Relaxed structures: Sr2BiNbO6

In Sr2BiNbO6, every Bi atom was replaced by Al, Sc, Sb or La. Each began in the structure of Sr2BiNbO6, and the atoms and the lattice relaxed within its symmetry.

Sr2BiNbO6 (I4/m), unstable to distortion according to a learned potential, relaxed in revTPSS (VASP):
{"group": "I4/m", "cell": {"a": 5.898, "c": 8.643}, "sites": [["Bi", "2a", 0, 0, 0], ["Nb", "2b", 0, 0, 0.5], ["O", "4e", 0, 0, 0.2663], ["O", "8h", 0.1565, 0.6952, 0.5], ["Sr", "4d", 0, 0.5, 0.25]]}

Sr2ScNbO6 (I4/m), relaxed in PBEsol (GPAW):
{"group": "I4/m", "cell": {"a": 5.633, "c": 8.126}, "sites": [["Nb", "2b", 0, 0, 0.5], ["O", "4e", 0, 0, 0.256], ["O", "8h", 0.1937, 0.707, 0.5], ["Sc", "2a", 0, 0, 0], ["Sr", "4d", 0, 0.5, 0.25]]}

Sr2ScNbO6 (I4/m), relaxed in revTPSS (VASP):
{"group": "I4/m", "cell": {"a": 5.702, "c": 8.237}, "sites": [["Nb", "2b", 0, 0, 0.5], ["O", "4e", 0, 0, 0.2549], ["O", "8h", 0.1933, 0.7044, 0.5], ["Sc", "2a", 0, 0, 0], ["Sr", "4d", 0, 0.5, 0.25]]}

Sr2SbNbO6 (I4/m), unstable to distortion according to a learned potential, relaxed in revTPSS (VASP):
{"group": "I4/m", "cell": {"a": 5.836, "c": 8.53}, "sites": [["Nb", "2b", 0, 0, 0.5], ["O", "4e", 0, 0, 0.2626], ["O", "8h", 0.1663, 0.6956, 0.5], ["Sb", "2a", 0, 0, 0], ["Sr", "4d", 0, 0.5, 0.25]]}

Sr2LaNbO6 (I4/m), unstable to distortion according to a learned potential, relaxed in revTPSS (VASP):
{"group": "I4/m", "cell": {"a": 5.952, "c": 8.717}, "sites": [["La", "2a", 0, 0, 0], ["Nb", "2b", 0, 0, 0.5], ["O", "4e", 0, 0, 0.2675], ["O", "8h", 0.1515, 0.6954, 0.5], ["Sr", "4d", 0, 0.5, 0.25]]}
